Relaxed structures: MoCo4Pt

Superlattices of MoCo4Pt and WCo4Pt were built with (110) interfaces. Each has n planes of Mo and then n of W, and n was varied. Each stands free: its atoms and lattice relaxed, so the two kinds of layer share one in-plane lattice. The two pure crystals are given unstrained, in the same structure.

MoCo4Pt (F-43m), spin-polarized, relaxed in r2SCAN (doubtful):
{"group": "F-43m", "cell": {"a": 6.652}, "sites": [["Co", "16e", 0.1254, 0.1254, 0.3746], ["Mo", "4a", 0, 0, 0], ["Pt", "4d", 0.25, 0.25, 0.75]]}

MoWCo8Pt2 (P-4m2), 1 + 1 superlattice, spin-polarized, relaxed in PBEsol:
{"group": "P-4m2", "cell": {"a": 4.616, "c": 6.53}, "sites": [["Co", "4j", 0, 0.2492, 0.3748], ["Co", "4k", 0.2503, 0.5, 0.1243], ["Mo", "1c", 0.5, 0.5, 0.5], ["Pt", "2g", 0, 0.5, 0.7503], ["W", "1a", 0, 0, 0]]}

MoWCo8Pt2 (Pmn21), 2 + 2 superlattice, spin-polarized, relaxed in PBEsol:
{"group": "Pmn2_1", "cell": {"a": 4.616, "b": 9.233, "c": 6.53}, "sites": [["Co", "2a", 0, 0.2501, 0.6245], ["Co", "2a", 0, 0.5, 0.6245], ["Co", "2a", 0, 0.7505, 0.6251], ["Co", "2a", 0, 0.9996, 0.6249], ["Co", "4b", 0.2493, 0.875, 0.3752], ["Co", "4b", 0.2496, 0.375, 0.3754], ["Mo", "2a", 0, 0.3746, 0.9997], ["Pt", "2a", 0, 0.1246, 0.2505], ["Pt", "2a", 0, 0.6254, 0.2495], ["W", "2a", 0, 0.8753, 0.0003]]}

WCo4Pt (F-43m), spin-polarized, relaxed in r2SCAN:
{"group": "F-43m", "cell": {"a": 6.637}, "sites": [["Co", "16e", 0.1255, 0.1255, 0.3745], ["Pt", "4d", 0.25, 0.25, 0.75], ["W", "4a", 0, 0, 0]]}

WCo4Pt (F-43m), spin-polarized, relaxed in HSE06:
{"group": "F-43m", "cell": {"a": 6.757}, "sites": [["Co", "16e", 0.1264, 0.1264, 0.6264], ["Pt", "4c", 0.25, 0.25, 0.25], ["W", "4a", 0, 0, 0]]}
